Relaxed structures: Ga4BP4Sb

In Ga4BP4Sb at 3 GPa, every Ga atom was replaced by Al or In. Each began in the structure of Ga4BP4Sb, and the atoms and the lattice relaxed at 3 GPa within its symmetry.

Ga4BP4Sb (R3m), at 3 GPa, relaxed in optPBE-vdW (VASP):
{"group": "R3m", "cell": {"a": 3.825, "c": 47.578}, "sites": [["B", "3a", 0, 0, 0.5953], ["Ga", "3a", 0, 0, 0.0024], ["Ga", "3a", 0, 0, 0.2013], ["Ga", "3a", 0, 0, 0.4017], ["Ga", "3a", 0, 0, 0.8015], ["P", "3a", 0, 0, 0.0512], ["P", "3a", 0, 0, 0.2509], ["P", "3a", 0, 0, 0.4511], ["P", "3a", 0, 0, 0.851], ["Sb", "3a", 0, 0, 0.6435]]}

Ga4BP4Sb (R3m), at 3 GPa, relaxed in HSE12 (our DFT code):
{"group": "R3m", "cell": {"a": 3.782, "c": 46.985}, "sites": [["B", "3a", 0, 0, 0.5962], ["Ga", "3a", 0, 0, 0.002], ["Ga", "3a", 0, 0, 0.2013], ["Ga", "3a", 0, 0, 0.4013], ["Ga", "3a", 0, 0, 0.8014], ["P", "3a", 0, 0, 0.051], ["P", "3a", 0, 0, 0.251], ["P", "3a", 0, 0, 0.451], ["P", "3a", 0, 0, 0.851], ["Sb", "3a", 0, 0, 0.6438]]}

Al4BP4Sb (R3m), at 3 GPa, relaxed in r2SCAN (our DFT code):
{"group": "R3m", "cell": {"a": 3.794, "c": 47.406}, "sites": [["Al", "3a", 0, 0, 0.1985], ["Al", "3a", 0, 0, 0.5982], ["Al", "3a", 0, 0, 0.7988], ["Al", "3a", 0, 0, 0.9976], ["B", "3a", 0, 0, 0.4042], ["P", "3a", 0, 0, 0.1491], ["P", "3a", 0, 0, 0.5489], ["P", "3a", 0, 0, 0.7493], ["P", "3a", 0, 0, 0.9486], ["Sb", "3a", 0, 0, 0.3567]]}

Al4BP4Sb (R3m), at 3 GPa, relaxed in PBEsol (our DFT code):
{"group": "R3m", "cell": {"a": 3.751, "c": 47.678}, "sites": [["Al", "3a", 0, 0, 0.003], ["Al", "3a", 0, 0, 0.2014], ["Al", "3a", 0, 0, 0.4023], ["Al", "3a", 0, 0, 0.8019], ["B", "3a", 0, 0, 0.595], ["P", "3a", 0, 0, 0.0515], ["P", "3a", 0, 0, 0.2507], ["P", "3a", 0, 0, 0.4511], ["P", "3a", 0, 0, 0.8508], ["Sb", "3a", 0, 0, 0.6423]]}

Al4BP4Sb (R3m), at 3 GPa, relaxed in optPBE-vdW (VASP):
{"group": "R3m", "cell": {"a": 3.819, "c": 47.736}, "sites": [["Al", "3a", 0, 0, 0.0027], ["Al", "3a", 0, 0, 0.2011], ["Al", "3a", 0, 0, 0.4019], ["Al", "3a", 0, 0, 0.8016], ["B", "3a", 0, 0, 0.5953], ["P", "3a", 0, 0, 0.0516], ["P", "3a", 0, 0, 0.2506], ["P", "3a", 0, 0, 0.4512], ["P", "3a", 0, 0, 0.8509], ["Sb", "3a", 0, 0, 0.6432]]}

Al4BP4Sb (R3m), at 3 GPa, relaxed in HSE06 (our DFT code):
{"group": "R3m", "cell": {"a": 3.788, "c": 47.364}, "sites": [["Al", "3a", 0, 0, 0.0022], ["Al", "3a", 0, 0, 0.2013], ["Al", "3a", 0, 0, 0.4017], ["Al", "3a", 0, 0, 0.8016], ["B", "3a", 0, 0, 0.5959], ["P", "3a", 0, 0, 0.0513], ["P", "3a", 0, 0, 0.2509], ["P", "3a", 0, 0, 0.451], ["P", "3a", 0, 0, 0.8509], ["Sb", "3a", 0, 0, 0.6433]]}

Al4BP4Sb (R3m), at 3 GPa, relaxed in HSE12 (our DFT code):
{"group": "R3m", "cell": {"a": 3.784, "c": 47.302}, "sites": [["Al", "3a", 0, 0, 0.1984], ["Al", "3a", 0, 0, 0.5983], ["Al", "3a", 0, 0, 0.7987], ["Al", "3a", 0, 0, 0.9978], ["B", "3a", 0, 0, 0.4041], ["P", "3a", 0, 0, 0.1491], ["P", "3a", 0, 0, 0.549], ["P", "3a", 0, 0, 0.7491], ["P", "3a", 0, 0, 0.9487], ["Sb", "3a", 0, 0, 0.3567]]}

In4BP4Sb (R3m), at 3 GPa, relaxed in r2SCAN (our DFT code):
{"group": "R3m", "cell": {"a": 4.029, "c": 50.559}, "sites": [["B", "3a", 0, 0, 0.5962], ["In", "3a", 0, 0, 0.0007], ["In", "3a", 0, 0, 0.2033], ["In", "3a", 0, 0, 0.4013], ["In", "3a", 0, 0, 0.8023], ["P", "3a", 0, 0, 0.0497], ["P", "3a", 0, 0, 0.2532], ["P", "3a", 0, 0, 0.4508], ["P", "3a", 0, 0, 0.8518], ["Sb", "3a", 0, 0, 0.6407]]}

In4BP4Sb (R3m), at 3 GPa, relaxed in PBEsol (our DFT code):
{"group": "R3m", "cell": {"a": 3.992, "c": 50.46}, "sites": [["B", "3a", 0, 0, 0.4043], ["In", "3a", 0, 0, 0.1974], ["In", "3a", 0, 0, 0.5985], ["In", "3a", 0, 0, 0.7964], ["In", "3a", 0, 0, 0.9992], ["P", "3a", 0, 0, 0.1481], ["P", "3a", 0, 0, 0.5492], ["P", "3a", 0, 0, 0.7466], ["P", "3a", 0, 0, 0.9504], ["Sb", "3a", 0, 0, 0.3598]]}

In4BP4Sb (R3m), at 3 GPa, relaxed in optPBE-vdW (VASP):
{"group": "R3m", "cell": {"a": 4.066, "c": 51.154}, "sites": [["B", "3a", 0, 0, 0.4041], ["In", "3a", 0, 0, 0.1976], ["In", "3a", 0, 0, 0.5986], ["In", "3a", 0, 0, 0.7966], ["In", "3a", 0, 0, 0.9992], ["P", "3a", 0, 0, 0.1482], ["P", "3a", 0, 0, 0.5492], ["P", "3a", 0, 0, 0.7468], ["P", "3a", 0, 0, 0.9502], ["Sb", "3a", 0, 0, 0.3596]]}

In4BP4Sb (R3m), at 3 GPa, relaxed in HSE06 (our DFT code):
{"group": "R3m", "cell": {"a": 4.021, "c": 50.504}, "sites": [["B", "3a", 0, 0, 0.4037], ["In", "3a", 0, 0, 0.1976], ["In", "3a", 0, 0, 0.5988], ["In", "3a", 0, 0, 0.7966], ["In", "3a", 0, 0, 0.9994], ["P", "3a", 0, 0, 0.1482], ["P", "3a", 0, 0, 0.5493], ["P", "3a", 0, 0, 0.7467], ["P", "3a", 0, 0, 0.9504], ["Sb", "3a", 0, 0, 0.3593]]}

In4BP4Sb (R3m), at 3 GPa, relaxed in HSE12 (our DFT code):
{"group": "R3m", "cell": {"a": 4.016, "c": 50.387}, "sites": [["B", "3a", 0, 0, 0.5965], ["In", "3a", 0, 0, 0.0006], ["In", "3a", 0, 0, 0.2033], ["In", "3a", 0, 0, 0.4012], ["In", "3a", 0, 0, 0.8023], ["P", "3a", 0, 0, 0.0496], ["P", "3a", 0, 0, 0.2532], ["P", "3a", 0, 0, 0.4507], ["P", "3a", 0, 0, 0.8518], ["Sb", "3a", 0, 0, 0.6409]]}
